Relaxed structures: CaGe2

Films of CaGe2 with (11-20) faces were cut to different thicknesses. Each has the bulk's composition, and bare surfaces. The in-plane lattice was held at the bulk's, and all atoms relaxed.

The (11-20) surface of CaGe2 (R-3m), 3.9 Å film, relaxed in r2SCAN (VASP):
6
Lattice="5.7253 0.0039 0 -2.7628 6.3045 0 0 0 14.9741" pbc="T T F"
Ca -1.381 3.152 6.499
Ge 1.36 1.91 6.692
Ge 1.603 4.398 6.692
Ge 2.984 1.246 8.282
Ge -0.021 5.062 8.282
Ca 0 0 8.475

The (11-20) surface of CaGe2 (R-3m), 3.9 Å film, relaxed in PBEsol (GPAW):
6
Lattice="5.6889 0 0 -2.7496 6.2743 0 0 0 14.9741" pbc="T T F"
Ca -1.375 3.137 6.495
Ge 1.352 1.883 6.663
Ge 1.587 4.391 6.663
Ge 2.962 1.254 8.311
Ge -0.022 5.021 8.311
Ca 0 0 8.479

The (11-20) surface of CaGe2 (R-3m), 5.9 Å film, relaxed in r2SCAN (VASP):
9
Lattice="5.7253 0.0039 0 -2.7628 6.3045 0 0 0 16.9481" pbc="T T F"
Ca -1.381 3.152 6.511
Ge 1.38 1.936 6.647
Ge 1.582 4.372 6.647
Ca 0 0 8.474
Ge 2.916 1.262 8.474
Ge 0.047 5.047 8.474
Ge 1.38 1.936 10.301
Ge 1.582 4.372 10.301
Ca -1.381 3.152 10.437

The (11-20) surface of CaGe2 (R-3m), 5.9 Å film, relaxed in PBEsol (GPAW):
9
Lattice="5.6889 0 0 -2.7496 6.2743 0 0 0 16.9481" pbc="T T F"
Ca -1.375 3.137 6.523
Ge 1.349 1.914 6.642
Ge 1.59 4.36 6.642
Ca 0 0 8.474
Ge 2.902 1.269 8.474
Ge 0.037 5.005 8.474
Ge 1.349 1.914 10.306
Ge 1.59 4.36 10.306
Ca -1.375 3.137 10.425

The (11-20) surface of CaGe2 (R-3m), 7.9 Å film, relaxed in r2SCAN (VASP):
12
Lattice="5.7253 0.0039 0 -2.7628 6.3045 0 0 0 18.9222" pbc="T T F"
Ca -1.381 3.152 6.436
Ge 1.37 1.93 6.576
Ge 1.593 4.378 6.576
Ca 0 0 8.424
Ge 2.893 1.292 8.423
Ge 0.069 5.016 8.423
Ge 1.45 1.864 10.499
Ca -1.381 3.152 10.498
Ge 1.512 4.444 10.499
Ge 2.974 1.226 12.346
Ge -0.012 5.082 12.346
Ca 0 0 12.487

The (11-20) surface of CaGe2 (R-3m), 7.9 Å film, relaxed in PBEsol (GPAW):
12
Lattice="5.6889 0 0 -2.7496 6.2743 0 0 0 18.9222" pbc="T T F"
Ca -1.375 3.137 6.462
Ge 1.346 1.906 6.582
Ge 1.593 4.368 6.582
Ca 0 0 8.44
Ge 2.885 1.291 8.435
Ge 0.055 4.983 8.435
Ge 1.429 1.846 10.488
Ca -1.375 3.137 10.482
Ge 1.51 4.428 10.488
Ge 2.968 1.231 12.34
Ge -0.028 5.044 12.34
Ca 0 0 12.461

The (11-20) surface of CaGe2 (R-3m), 9.9 Å film, relaxed in r2SCAN (VASP):
15
Lattice="5.7253 0.0039 0 -2.7628 6.3045 0 0 0 20.8962" pbc="T T F"
Ca -1.381 3.152 6.441
Ge 1.379 1.948 6.582
Ge 1.583 4.36 6.582
Ca 0 0 8.407
Ge 2.898 1.276 8.438
Ge 0.064 5.033 8.438
Ge 1.458 1.89 10.448
Ca -1.381 3.152 10.448
Ge 1.504 4.419 10.448
Ca 0 0 12.49
Ge 2.898 1.276 12.458
Ge 0.064 5.033 12.458
Ge 1.379 1.948 14.314
Ge 1.583 4.36 14.314
Ca -1.381 3.152 14.455

The (11-20) surface of CaGe2 (R-3m), 9.9 Å film, relaxed in PBEsol (GPAW):
15
Lattice="5.6889 0 0 -2.7496 6.2743 0 0 0 20.8962" pbc="T T F"
Ca -1.375 3.137 6.478
Ge 1.345 1.925 6.598
Ge 1.594 4.349 6.598
Ca 0 0 8.429
Ge 2.888 1.278 8.449
Ge 0.051 4.996 8.449
Ge 1.433 1.871 10.448
Ca -1.375 3.137 10.448
Ge 1.506 4.403 10.448
Ge 2.888 1.278 12.447
Ge 0.051 4.996 12.447
Ca 0 0 12.467
Ge 1.345 1.925 14.298
Ge 1.594 4.349 14.298
Ca -1.375 3.137 14.418
